Crystal record: La6SbBi5 (C2/m)

The starting structure is a calculated one from the Alexandria database (agm006127897).

Method
Structure relaxed by r2SCAN in our DFT code. Relaxed separately: PBEsol (our DFT code) and the machine-learned potential PET-OMat-S.

Computing times, on virtual CPUs of a shared Intel Xeon server
Method | k-points | One run
r2SCAN (our DFT code) | 5×5×4 | 1.7 min on 2 CPUs
r2SCAN (VASP) | 5×5×4 | not given
PBEsol (our DFT code) | 5×5×4 | 91 s on 2 CPUs
r2SCAN+D4 (our DFT code) | 5×5×4 | 2 min on 2 CPUs
HSE06 (our DFT code) | 5×5×4 | 2.7 min on 8 CPUs
HSE12s (our DFT code) | 5×5×4 | 2.4 min on 8 CPUs
PET-OMat-S | n/a | under 1 s on 1 CPU
One run is the wall time to compute the 12-atom cell from scratch, at fixed geometry with those k-points, plus any analysis of its bands, orbitals and charges, which differs between methods.

The density of states is a broadened average over interpolated bands, and can be 20% or more from the value at the Fermi level itself.

Properties
Property | Method and value
Formation energy (eV/atom) | r2SCAN gives −1.350, PBEsol gives −1.094, PET-OMat-S gives −1.071
Volume per atom (Å³) | r2SCAN gives 36.68, PBEsol gives 34.95, PET-OMat-S gives 36.65
Bulk modulus (GPa) | PBEsol gives 53, PET-OMat-S gives 47
Density of states within 0.4 eV of E_F (states/eV per atom) | r2SCAN gives 0.12, PBEsol gives 0.21
Shear modulus (GPa) | PBEsol gives 29, PET-OMat-S gives 23
Debye temperature from elasticity (K) | PBEsol gives 192, PET-OMat-S gives 175
Highest phonon at Γ (cm⁻¹) | PBEsol gives 137, PET-OMat-S gives 130

It has no band gap in r2SCAN, and the states at the Fermi level are mainly La d and Bi p. It has none in HSE06 or HSE12s either.

Stability
At 0 K, PBEsol finds no imaginary vibration at the zone centre.

Structure
Monoclinic, C2/m (No. 12), with a = 8.139 Å, b = 14.096 Å, c = 8.138 Å, β = 109.5°
Sb 2d (0, 1/2, 1/2)
La 4i (0.748, 0, 0.251), 8j (0.252, 0.1653, 0.252)
Bi 2a (0, 0, 0), 4g (0, 0.3326, 0), 4h (0, 0.1666, 1/2)